Relaxed structures: ScCuO2

Films of ScCuO2 with (11-20) faces were cut to different thicknesses. Each has the bulk's composition, and bare surfaces. The in-plane lattice was held at the bulk's, and all atoms relaxed.

The (11-20) surface of ScCuO2 (P63/mmc), 4.8 Å film, relaxed in PBEsol:
24
Lattice="11.2843 0 0 0 5.5475 0 0 0 16.2028" pbc="T T F"
O 6.66 1.07 6.568
O 10.267 1.07 6.568
Sc 0 2.774 6.622
Sc 5.642 2.774 6.622
O 1.017 4.477 6.568
O 4.625 4.477 6.568
Cu 8.463 1.118 6.695
Cu 2.821 4.429 6.695
Sc 0 0 8.101
Sc 5.642 0 8.101
O 1.026 1.871 8.101
O 4.616 1.871 8.101
Cu 2.821 2.113 8.101
Cu 8.463 3.435 8.101
O 6.668 3.676 8.101
O 10.259 3.676 8.101
Cu 8.463 1.118 9.508
Cu 2.821 4.429 9.508
O 6.66 1.07 9.635
O 10.267 1.07 9.635
Sc 0 2.774 9.581
Sc 5.642 2.774 9.581
O 1.017 4.477 9.635
O 4.625 4.477 9.635

The (11-20) surface of ScCuO2 (P63/mmc), 6.4 Å film, relaxed in PBEsol:
32
Lattice="11.2843 0 0 0 5.5475 0 0 0 17.8042" pbc="T T F"
O 6.667 1.08 6.53
O 10.26 1.08 6.53
O 1.024 4.467 6.53
O 4.618 4.467 6.53
Cu 8.463 1.098 6.688
Sc 0 2.774 6.749
Sc 5.642 2.774 6.749
Cu 2.821 4.449 6.688
Sc 0 0 7.908
Sc 5.642 0 7.908
O 1.016 1.836 8.151
O 4.626 1.836 8.151
O 6.658 3.711 8.151
O 10.268 3.711 8.151
Cu 2.821 1.886 8.263
Cu 8.463 3.662 8.263
Cu 8.463 0.888 9.541
Cu 2.821 4.659 9.541
O 6.658 0.937 9.653
O 10.268 0.937 9.653
O 1.016 4.61 9.653
O 4.626 4.61 9.653
Sc 0 2.774 9.896
Sc 5.642 2.774 9.896
Sc 0 0 11.055
Sc 5.642 0 11.055
Cu 2.821 1.676 11.116
Cu 8.463 3.872 11.116
O 1.024 1.694 11.274
O 4.618 1.694 11.274
O 6.667 3.854 11.274
O 10.26 3.854 11.274

The (11-20) surface of ScCuO2 (P63/mmc), 8.0 Å film, relaxed in PBEsol:
40
Lattice="11.2843 0 0 0 5.5475 0 0 0 19.4057" pbc="T T F"
O 6.667 1.072 6.566
O 10.259 1.072 6.566
O 1.025 4.475 6.566
O 4.617 4.475 6.566
Cu 8.463 1.118 6.699
Sc 0 2.774 6.67
Sc 5.642 2.774 6.67
Cu 2.821 4.43 6.699
Sc 0 0 8.009
Sc 5.642 0 8.009
O 1.023 1.857 8.106
O 4.62 1.857 8.106
O 6.665 3.691 8.106
O 10.262 3.691 8.106
Cu 2.821 2.025 8.215
Cu 8.463 3.523 8.215
O 6.639 0.925 9.703
O 10.287 0.925 9.703
Cu 8.463 1.018 9.703
Sc 0 2.774 9.703
Sc 5.642 2.774 9.703
Cu 2.821 4.529 9.703
O 0.997 4.622 9.703
O 4.645 4.622 9.703
Cu 2.821 2.025 11.191
Cu 8.463 3.523 11.191
O 1.023 1.857 11.3
O 4.62 1.857 11.3
O 6.665 3.691 11.3
O 10.262 3.691 11.3
Sc 0 0 11.397
Sc 5.642 0 11.397
Cu 8.463 1.118 12.707
Sc 0 2.774 12.735
Sc 5.642 2.774 12.735
Cu 2.821 4.43 12.707
O 6.667 1.072 12.839
O 10.259 1.072 12.839
O 1.025 4.475 12.839
O 4.617 4.475 12.839
